Computed properties of SrSn2Br5Cl (Cm)

This crystal was derived from CaPb2Br6 (C2/m) by replacing 16.7% of the Br by Cl in an ordered pattern, then replacing Ca by Sr, then replacing Pb by Sn.

Method
The geometry is from r2SCAN (our DFT code, 500 eV cutoff) under symmetry constraints. Single-point runs followed with the hybrid HSE06 (VASP). Values from PBEsol (our DFT code) follow a separate relaxation.

Computing times, on virtual CPUs of a shared AMD EPYC server
Method | k-points | One run
r2SCAN (our DFT code) | 6×3×6 | 1.7 min on 1 CPU
PBEsol (our DFT code) | 6×3×6 | 62 s on 1 CPU
MS1 (VASP) | 6×3×6 | not given
B1WC (VASP) | 3×2×3 | not given
HSE06 (VASP) | 3×2×3 | not given
One run is the wall time to compute the 9-atom cell from scratch, at fixed geometry with those k-points, plus any analysis of its bands, orbitals and charges, which differs between methods.

The formation energy's elemental references include the Br2 molecule.

Properties
Band gap (eV): r2SCAN gives 2.81, HSE06 gives 3.32, PBEsol gives 2.46
Formation energy (eV/atom): r2SCAN gives −1.493, PBEsol gives −1.387
Volume per atom (Å³): r2SCAN gives 34.25, PBEsol gives 32.56
Bulk modulus (GPa): PBEsol gives 18

In r2SCAN the gap is indirect; the valence edge is mainly Br p and Sn s; the conduction edge is mainly Sn p.

Stability
At 0 K, r2SCAN finds it unstable, with imaginary vibration at the zone centre (down to 38i cm⁻¹), though PBEsol finds no imaginary vibration at the zone centre.

Structure
The crystal is monoclinic (Cm). Its primitive cell in JSON:
{"lattice_angstrom": [[0.0, 4.4766, 0.0], [-0.4902, 0.0, 7.6048], [8.9957, -2.2383, 0.9181]], "species": ["Sr", "Cl", "Br", "Br", "Br", "Br", "Br", "Sn", "Sn"], "fractional": [[0.0261, 0.925, 0.0522], [0.1769, 0.0521, 0.3537], [0.8556, 0.0066, 0.7113], [0.1365, 0.5572, 0.2731], [0.8216, 0.502, 0.6433], [0.4715, 0.6879, 0.9429], [0.5215, 0.2026, 0.0431], [0.3181, 0.7599, 0.6363], [0.6721, 0.3068, 0.3442]]}